Crystal record: Ag2Fe2Rh8AlGa3 (I4/mmm)

Ag2Fe2Rh8AlGa3 was modelled from MgFeRh4Al2 (P4/mmm) by replacing Mg by Ag, then replacing 75% of the Al by Ga in an ordered pattern.

How was it computed?
We optimised the atoms and lattice with plane-wave PBEsol in our DFT code, keeping the symmetry. We then ran the hybrid HSE06 (our DFT code) on the result.

Computing times, on virtual CPUs of a shared AMD EPYC server
Method | k-points | One run
PBEsol (our DFT code) | 5×5×5 | 83 s on 1 CPU
r2SCAN (VASP) | 5×5×5 | not given
MS1 (VASP) | 5×5×5 | not given
HSE06 (our DFT code) | 5×5×5 | 4 min on 16 CPUs
PBEsol+DMFT (w2dynamics) | 6×6×6 | not given
One run is the wall time to compute the 16-atom cell from scratch, at fixed geometry with those k-points, plus any analysis of its bands, orbitals and charges, which differs between methods. DMFT's k-points and times are for primitive cells, which can have fewer atoms, and one run covers its bands and all the iterations of its loop.

HSE06 tends to make a metal's bands too wide and its moments too large, so a GGA is often nearer to measurement. Bulk Ag2Fe2Rh8AlGa3 was computed with parallel spins. At its relaxed geometry under PBEsol, one antiparallel start ends about 90 meV per magnetic atom higher, and no other order was tried.

Where are the atoms?
The crystal is tetragonal (I4/mmm). Its primitive cell in POSCAR format:
Ag2Fe2Rh8AlGa3
1.0
-4.2103 4.2103 0
-4.2103 -4.2103 0
4.2103 0 6.1911
Ag Al Ga Fe Rh
2 1 3 2 8
Direct
0.0008 0.0008 0.0015
0.4992 0.4992 0.9985
0.25 0.25 0.5
0.75 0.75 0.5
0 0.5 0
0.5 0 0
0.25 0.75 0.5
0.75 0.25 0.5
0.3827 0.8826 0.2652
0.8826 0.3827 0.2652
0.6174 0.1173 0.7348
0.1173 0.6174 0.7348
0.8826 0.8826 0.2652
0.3827 0.3827 0.2652
0.1173 0.1173 0.7348
0.6174 0.6174 0.7348

What does the calculation predict?
Property | PBEsol | HSE06
Formation energy (eV/atom) | −0.353 | n/a
Spin moment per atom (μB) | 0.56 | 0.64
Volume per atom (Å³) | 13.72 | n/a
Bulk modulus (GPa) | 209 | n/a

It has no band gap in PBEsol, and the states at the Fermi level are mainly Rh d. It has none in HSE06 either. Dynamical mean-field theory (PBEsol+DMFT in w2dynamics; U = 6.6 eV and J = 0.82 eV on Fe d; U = 4.5 eV and J = 0.67 eV on Rh d) describes the paramagnet at 600 K. Such results depend on U and J. The paramagnet is a bad metal, in which d electrons of Fe scatter too strongly to form quasiparticles, so it has no mass enhancement. It has unscreened d moments of up to 3.0 μB.

What is known of its stability?
At 0 K, PBEsol finds no imaginary vibration at the zone centre. Its PBEsol energy of mixing from AgFeRh4Al2 and AgFeRh4Ga2 in the P4/mmm structure is −3 meV/atom.